Computed properties of ZrTi3Si2Ge2 (Pm)

The starting structure is that of TiSi (Pmm2), with 1/4 of the Ti replaced by Zr and 1/2 of the Si replaced by Ge in one ordered arrangement.

The geometry is from r2SCAN (VASP, 500 eV cutoff) under symmetry constraints. Values from the machine-learned potential MACE-MPA-0 follow a separate relaxation.

Computing times, on virtual CPUs of a shared server
Method | k-points | One run
r2SCAN (VASP) | 8×10×6 | not given
r2SCAN (GPAW) | 8×10×6 | 5 min on 8 CPUs
LAK (VASP) | 8×10×6 | not given
MACE-MPA-0 | n/a | under 1 s on 1 CPU
One run is the wall time to compute the 8-atom cell from scratch, at fixed geometry with those k-points, plus any analysis of its bands, orbitals and charges, which differs between methods.

The density of states is a broadened average over interpolated bands, and can be 20% or more from the value at the Fermi level itself.

Property | Method and value
Formation energy (eV/atom) | r2SCAN gives −0.749, MACE-MPA-0 gives −0.727
Volume per atom (Å³) | r2SCAN gives 16.12, MACE-MPA-0 gives 16.15
Bulk modulus (GPa) | MACE-MPA-0 gives 150
Density of states at E_F (states/eV per atom) | r2SCAN gives 0.40

It has no band gap in r2SCAN, and the states at the Fermi level are mainly Ti d.

At 0 K, MACE-MPA-0 finds no imaginary vibration in a supercell of 32 atoms.

{"space_group": "Pm (No. 6)", "abc_angstrom": [5.144, 3.679, 7.278], "angles": [90, 110.51, 90], "sites": [["Si", "1a", 0.3561, 0, 0.7848], ["Si", "1b", 0.0353, 0.5, 0.7], ["Ti", "1a", 0.9223, 0, 0.4381], ["Ti", "1b", 0.4901, 0.5, 0.5779], ["Ti", "1b", 0.4754, 0.5, 0.0606], ["Ge", "1a", 0.3903, 0, 0.2984], ["Ge", "1b", 0.0184, 0.5, 0.2174], ["Zr", "1a", 0.9062, 0, 0.9228]]}